LaPtAl2 (Cmcm)

LaPtAl2 was built from LaPtSn2 (P21/m) by replacing Sn by Al.

How was it computed?
VASP relaxed the cell in PBEsol, with PBE PAW potentials (Al, La, Pt), a 500 eV cutoff, Gaussian smearing of 0.1 eV. That geometry also served for r2SCAN (GPAW). A copy was also relaxed with the machine-learned potential SevenNet-0.

Computing times, on virtual CPUs of a shared Intel Xeon server
Method | k-points | One run
PBEsol (VASP) | 8×8×4 | not given
r2SCAN (GPAW) | 8×8×4 | 41 min on 8 CPUs
SevenNet-0 | n/a | under 1 s on 1 CPU
One run is the wall time to compute the 8-atom cell from scratch, at fixed geometry with those k-points, plus any analysis of its bands, orbitals and charges, which differs between methods.

The density of states is a broadened average over interpolated bands, and can be 20% or more from the value at the Fermi level itself.

Where are the atoms?
The crystal is orthorhombic (Cmcm). Its primitive cell in fractional coordinates:
a, b, c = 4.269, 4.363, 9.344 Å; α, β, γ = 90°, 103.2°, 90°
Al 0.4611 0.75 0.9222
Al 0.5389 0.25 0.0778
Al 0.7498 0.75 0.4995
Al 0.2502 0.25 0.5005
La 0.1103 0.75 0.2205
La 0.8897 0.25 0.7795
Pt 0.3248 0.75 0.6495
Pt 0.6752 0.25 0.3505

What does the calculation predict?
Property | Method and value
Formation energy (eV/atom) | PBEsol gives −0.897, SevenNet-0 gives −0.972
Volume per atom (Å³) | PBEsol gives 21.18, SevenNet-0 gives 21.73
Bulk modulus (GPa) | SevenNet-0 gives 69
Density of states at E_F (states/eV per atom) | PBEsol gives 0.84, r2SCAN gives 0.76

It has no band gap in PBEsol.

What is known of its stability?
At 0 K, SevenNet-0 finds no imaginary vibration in a supercell of 32 atoms.